CoGaAl (F-43m)

This crystal was derived from CuGaAl (I-4m2; itself made from Al2Cu by substitution) by replacing Cu by Co.

How was it computed?
Structure relaxed by PBEsol in the program GPAW. Relaxed separately: the machine-learned potential SevenNet-l3i5.

Computing times, on virtual CPUs of a shared server
Method | k-points | One run
PBEsol (GPAW) | 12×12×12 | 24 s on 2 CPUs
r2SCAN (GPAW) | 12×12×12 | 87 s on 2 CPUs
SevenNet-l3i5 | n/a | under 1 s on 1 CPU
One run is the wall time to compute the 3-atom cell from scratch, at fixed geometry with those k-points, plus any analysis of its bands, orbitals and charges, which differs between methods.

The density of states is a broadened average over interpolated bands, and can be 20% or more from the value at the Fermi level itself. The properties listed below are for a state with no moment on Co. The Fermi velocity is from interpolated bands, which at times puts it 10 to 20% too low.

What does the calculation predict?
Property | PBEsol | SevenNet-l3i5
Formation energy (eV/atom) | −0.230 | −0.288
Volume per atom (Å³) | 14.74 | 15.18
Bulk modulus (GPa) | 130 | 106
Density of states at E_F (states/eV per atom) | 0.65 | n/a
Shear modulus (GPa) | 48 | 27
Debye temperature from elasticity (K) | 391 | 296
Highest phonon at Γ (cm⁻¹) | 299 | 259
Mean Fermi velocity (10⁵ m/s) | 5.6 | n/a

It has no band gap in PBEsol, and the states at the Fermi level are mainly Co d.

What is known of its stability?
At 0 K, PBEsol finds no imaginary vibration at the zone centre.

Where are the atoms?
The crystal is cubic (F-43m). Its primitive cell in extended XYZ format, in Å:
3
Lattice="-1.9847 1.9847 2.8067 1.9847 1.9847 2.8067 0 3.9693 0" pbc="T T T"
Al 0 5.954 4.21
Co 0 3.969 2.807
Ga 0 1.985 1.403